Relaxed structures: SrSiO3

Biaxial strain was applied to SrSiO3 in the (100) plane. Positive strain is tensile. The atoms and the rest of the lattice relaxed, so that the only stress is the imposed one.

SrSiO3 (C2/c), -1.6% biaxial strain in the (100) plane, relaxed in HSE06:
{"group": "C2/c", "cell": {"a": 12.501, "b": 7.053, "c": 10.724, "beta": 111.29}, "sites": [["O", "4e", 0, 0.3663, 0.75], ["O", "8f", 0.0473, 0.0646, 0.3906], ["O", "8f", 0.1056, 0.3105, 0.2478], ["O", "8f", 0.1255, 0.4054, 0.6024], ["O", "8f", 0.2202, 0.4027, 0.8839], ["Si", "4e", 0, 0.1681, 0.25], ["Si", "8f", 0.1223, 0.4552, 0.7453], ["Sr", "4d", 0.25, 0.25, 0.5], ["Sr", "8f", 0.0889, 0.2398, 0.0009]]}

SrSiO3 (C2/c), -1.6% biaxial strain in the (100) plane, relaxed in PBEsol:
{"group": "C2/c", "cell": {"a": 12.445, "b": 7.014, "c": 10.68, "beta": 111.35}, "sites": [["O", "4e", 0, 0.3631, 0.75], ["O", "8f", 0.048, 0.0632, 0.3927], ["O", "8f", 0.1073, 0.3089, 0.2482], ["O", "8f", 0.1251, 0.4046, 0.6002], ["O", "8f", 0.2219, 0.4014, 0.8859], ["Si", "4e", 0, 0.1661, 0.25], ["Si", "8f", 0.1233, 0.4541, 0.7455], ["Sr", "4d", 0.25, 0.25, 0.5], ["Sr", "8f", 0.0881, 0.2417, 0.0009]]}

SrSiO3 (C2/c), -1.6% biaxial strain in the (100) plane, relaxed in r2SCAN:
{"group": "C2/c", "cell": {"a": 12.481, "b": 7.037, "c": 10.719, "beta": 111.29}, "sites": [["O", "4e", 0, 0.3655, 0.75], ["O", "8f", 0.0474, 0.0641, 0.391], ["O", "8f", 0.1059, 0.3104, 0.248], ["O", "8f", 0.1251, 0.405, 0.6016], ["O", "8f", 0.2208, 0.4017, 0.8839], ["Si", "4e", 0, 0.1675, 0.25], ["Si", "8f", 0.1226, 0.4546, 0.7453], ["Sr", "4d", 0.25, 0.25, 0.5], ["Sr", "8f", 0.0883, 0.241, 0.0008]]}

SrSiO3 (C2/c), -0.8% biaxial strain in the (100) plane, relaxed in HSE06:
{"group": "C2/c", "cell": {"a": 12.434, "b": 7.111, "c": 10.811, "beta": 111.46}, "sites": [["O", "4e", 0, 0.3678, 0.75], ["O", "8f", 0.0472, 0.0654, 0.3898], ["O", "8f", 0.1059, 0.3107, 0.2478], ["O", "8f", 0.1264, 0.4066, 0.604], ["O", "8f", 0.2209, 0.4046, 0.8843], ["Si", "4e", 0, 0.1687, 0.25], ["Si", "8f", 0.1229, 0.4567, 0.7458], ["Sr", "4d", 0.25, 0.25, 0.5], ["Sr", "8f", 0.0881, 0.2395, 0]]}

SrSiO3 (C2/c), -0.8% biaxial strain in the (100) plane, relaxed in PBEsol:
{"group": "C2/c", "cell": {"a": 12.375, "b": 7.071, "c": 10.767, "beta": 111.5}, "sites": [["O", "4e", 0, 0.3647, 0.75], ["O", "8f", 0.0479, 0.0637, 0.3918], ["O", "8f", 0.1076, 0.309, 0.2482], ["O", "8f", 0.1261, 0.4061, 0.6019], ["O", "8f", 0.2226, 0.4035, 0.8863], ["Si", "4e", 0, 0.1664, 0.25], ["Si", "8f", 0.124, 0.4558, 0.746], ["Sr", "4d", 0.25, 0.25, 0.5], ["Sr", "8f", 0.0874, 0.2415, 0]]}

SrSiO3 (C2/c), -0.8% biaxial strain in the (100) plane, relaxed in r2SCAN:
{"group": "C2/c", "cell": {"a": 12.411, "b": 7.095, "c": 10.806, "beta": 111.44}, "sites": [["O", "4e", 0, 0.3671, 0.75], ["O", "8f", 0.0473, 0.0647, 0.3901], ["O", "8f", 0.1063, 0.3104, 0.2481], ["O", "8f", 0.1261, 0.4065, 0.6033], ["O", "8f", 0.2216, 0.4039, 0.8843], ["Si", "4e", 0, 0.1679, 0.25], ["Si", "8f", 0.1233, 0.4564, 0.7458], ["Sr", "4d", 0.25, 0.25, 0.5], ["Sr", "8f", 0.0876, 0.2408, 0]]}

SrSiO3 (C2/c), +0.8% biaxial strain in the (100) plane, relaxed in HSE06:
{"group": "C2/c", "cell": {"a": 12.313, "b": 7.225, "c": 10.985, "beta": 111.83}, "sites": [["O", "4e", 0, 0.3702, 0.25], ["O", "8f", 0.0469, 0.0677, 0.8881], ["O", "8f", 0.1067, 0.3116, 0.7484], ["O", "8f", 0.1279, 0.4087, 0.1072], ["O", "8f", 0.2225, 0.4078, 0.3849], ["Si", "4e", 0, 0.1705, 0.75], ["Si", "8f", 0.1242, 0.4592, 0.2468], ["Sr", "4c", 0.25, 0.25, 0], ["Sr", "8f", 0.0866, 0.2386, 0.4983]]}

SrSiO3 (C2/c), +0.8% biaxial strain in the (100) plane, relaxed in PBEsol:
{"group": "C2/c", "cell": {"a": 12.246, "b": 7.185, "c": 10.94, "beta": 111.84}, "sites": [["O", "4e", 0, 0.3672, 0.25], ["O", "8f", 0.0475, 0.0655, 0.8901], ["O", "8f", 0.1084, 0.3096, 0.7485], ["O", "8f", 0.1279, 0.4085, 0.1051], ["O", "8f", 0.2241, 0.4071, 0.3868], ["Si", "4e", 0, 0.1678, 0.75], ["Si", "8f", 0.1253, 0.4585, 0.2469], ["Sr", "4c", 0.25, 0.25, 0], ["Sr", "8f", 0.0859, 0.2407, 0.4983]]}

SrSiO3 (C2/c), +0.8% biaxial strain in the (100) plane, relaxed in r2SCAN:
{"group": "C2/c", "cell": {"a": 12.283, "b": 7.209, "c": 10.98, "beta": 111.79}, "sites": [["O", "4e", 0, 0.37, 0.25], ["O", "8f", 0.047, 0.0664, 0.8884], ["O", "8f", 0.1071, 0.3108, 0.7484], ["O", "8f", 0.1279, 0.4091, 0.1065], ["O", "8f", 0.2232, 0.4076, 0.3849], ["Si", "4e", 0, 0.1692, 0.75], ["Si", "8f", 0.1246, 0.4593, 0.2467], ["Sr", "4c", 0.25, 0.25, 0], ["Sr", "8f", 0.0861, 0.2401, 0.4983]]}

SrSiO3 (C2/c), +1.6% biaxial strain in the (100) plane, relaxed in HSE06:
{"group": "C2/c", "cell": {"a": 12.26, "b": 7.283, "c": 11.072, "beta": 112.04}, "sites": [["O", "4e", 0, 0.3711, 0.75], ["O", "8f", 0.0467, 0.0692, 0.3873], ["O", "8f", 0.1071, 0.3123, 0.2488], ["O", "8f", 0.1286, 0.4095, 0.6087], ["O", "8f", 0.2233, 0.409, 0.8851], ["Si", "4e", 0, 0.1717, 0.25], ["Si", "8f", 0.1248, 0.4601, 0.7473], ["Sr", "4d", 0.25, 0.25, 0.5], ["Sr", "8f", 0.0858, 0.2381, 0.9975]]}

SrSiO3 (C2/c), +1.6% biaxial strain in the (100) plane, relaxed in PBEsol:
{"group": "C2/c", "cell": {"a": 12.188, "b": 7.242, "c": 11.027, "beta": 112.03}, "sites": [["O", "4e", 0, 0.3683, 0.75], ["O", "8f", 0.0473, 0.0667, 0.3892], ["O", "8f", 0.1088, 0.3101, 0.2489], ["O", "8f", 0.1287, 0.4095, 0.6067], ["O", "8f", 0.225, 0.4085, 0.887], ["Si", "4e", 0, 0.1688, 0.25], ["Si", "8f", 0.1259, 0.4596, 0.7473], ["Sr", "4d", 0.25, 0.25, 0.5], ["Sr", "8f", 0.0851, 0.2401, 0.9975]]}

SrSiO3 (C2/c), +1.6% biaxial strain in the (100) plane, relaxed in r2SCAN:
{"group": "C2/c", "cell": {"a": 12.226, "b": 7.266, "c": 11.067, "beta": 111.98}, "sites": [["O", "4e", 0, 0.3711, 0.75], ["O", "8f", 0.0468, 0.0677, 0.3876], ["O", "8f", 0.1075, 0.3113, 0.2488], ["O", "8f", 0.1287, 0.4102, 0.6081], ["O", "8f", 0.224, 0.4091, 0.8851], ["Si", "4e", 0, 0.1701, 0.25], ["Si", "8f", 0.1252, 0.4605, 0.7472], ["Sr", "4d", 0.25, 0.25, 0.5], ["Sr", "8f", 0.0853, 0.2396, 0.9974]]}

SrSiO3 (C2/c), +1.6% biaxial strain in the (100) plane, other dimensions held, relaxed in HSE06:
{"group": "C2/c", "cell": {"a": 12.399, "b": 7.283, "c": 11.072, "beta": 111.95}, "sites": [["O", "4e", 0, 0.3712, 0.25], ["O", "8f", 0.0466, 0.0696, 0.8873], ["O", "8f", 0.1061, 0.3127, 0.7485], ["O", "8f", 0.128, 0.4086, 0.1088], ["O", "8f", 0.2216, 0.4085, 0.3847], ["Si", "4e", 0, 0.1723, 0.75], ["Si", "8f", 0.1237, 0.4595, 0.2471], ["Sr", "4c", 0.25, 0.25, 0], ["Sr", "8f", 0.0868, 0.2373, 0.4983]]}

SrSiO3 (C2/c), +1.6% biaxial strain in the (100) plane, other dimensions held, relaxed in PBEsol:
{"group": "C2/c", "cell": {"a": 12.335, "b": 7.242, "c": 11.027, "beta": 111.98}, "sites": [["O", "4e", 0, 0.3684, 0.25], ["O", "8f", 0.0473, 0.0672, 0.8892], ["O", "8f", 0.1077, 0.3107, 0.7486], ["O", "8f", 0.128, 0.4083, 0.1067], ["O", "8f", 0.2233, 0.4078, 0.3865], ["Si", "4e", 0, 0.1696, 0.75], ["Si", "8f", 0.1247, 0.4588, 0.2471], ["Sr", "4c", 0.25, 0.25, 0], ["Sr", "8f", 0.0862, 0.2393, 0.4984]]}

SrSiO3 (C2/c), +1.6% biaxial strain in the (100) plane, other dimensions held, relaxed in r2SCAN:
{"group": "C2/c", "cell": {"a": 12.372, "b": 7.266, "c": 11.067, "beta": 111.92}, "sites": [["O", "4e", 0, 0.371, 0.25], ["O", "8f", 0.0468, 0.0683, 0.8876], ["O", "8f", 0.1064, 0.3119, 0.7485], ["O", "8f", 0.128, 0.409, 0.1081], ["O", "8f", 0.2223, 0.4083, 0.3847], ["Si", "4e", 0, 0.171, 0.75], ["Si", "8f", 0.124, 0.4596, 0.247], ["Sr", "4c", 0.25, 0.25, 0], ["Sr", "8f", 0.0864, 0.2388, 0.4983]]}
